Crystal record: CrNiP8 (P-31c)

The starting structure is that of WNiP8 (P-31c), with W replaced by Cr.

VASP relaxed the atoms and the lattice in PBE, with PBE PAW potentials (P, Cr_pv, Ni_pv), a 520 eV cutoff, Gaussian smearing of 0.1 eV and 5×5×3 k-points along the computed cell's own vectors. The spins are collinear and spin–orbit coupling is left out, so no moment has an orbital part. An atom's moment is the part within a sphere round it, so the atoms' moments needn't add up to the cell's.

Computing times, on virtual CPUs of a shared server
Method | k-points | Work | Runs | Total CPU time
PBE (VASP) | 5×5×3 | 1 cell of 20 atoms, relaxed | 5 | 66 min
A total includes any relaxation, mostly from another method's geometry, and further runs for band edges, spin states, other properties or references, whose cells and meshes can differ.

The PBE formation energy is against the pure elements, each relaxed by the same method, and has no fitted corrections. In a test on known compounds, such values lay typically 0.05 eV per atom from measured enthalpies, and over 0.18 in one case of ten. It doesn't show whether the crystal is stable against other compounds.

The crystal is trigonal (P-31c). Its 20-atom cell in POSCAR format:
CrNiP8
1.0
6.1461 0 0
-3.073 5.3226 0
0 0 8.6154
P Cr Ni
16 2 2
Direct
0.6667 0.3333 0.5292
0.3333 0.6667 0.4708
0.6667 0.3333 0.9708
0.3333 0.6667 0.0292
0.7152 0.0379 0.6544
0.2848 0.9621 0.3456
0.9621 0.6773 0.6544
0.7152 0.6773 0.8456
0.0379 0.3227 0.3456
0.2848 0.3227 0.1544
0.3227 0.2848 0.6544
0.9621 0.2848 0.8456
0.6773 0.7152 0.3456
0.0379 0.7152 0.1544
0.3227 0.0379 0.8456
0.6773 0.9621 0.1544
0.3333 0.6667 0.75
0.6667 0.3333 0.25
0 0 0.5
0 0 0

Spin moments in μB, in the same order of atoms:
PBE: 0.00 0.00 0.00 0.00 0.00 0.00 0.00 0.00 0.00 0.00 0.00 0.00 0.00 0.00 0.00 0.00 0.00 0.00 0.00 0.00

Property | Method and value
Net spin moment of the 20-atom cell | PBE gives 0.00 μB
Formation energy | PBE gives −0.242 eV/atom
Volume | PBE gives 14.09 Å³ per atom

In PBE the state given has no atom with a moment of 0.1 μB or more, and no gap or one of under 0.1 eV. Its spins started with sizes of 3 μB on Cr and 1.5 μB on Ni. The crystal was first relaxed from a start with parallel spins, and two other patterns of signs were then tried at that geometry. Both ended with much the same moments as the first. An order that wasn't tried may lie lower. The relaxation kept the symmetry of the atoms and their starting spins. Any distortions of under 0.02 Å were then averaged out.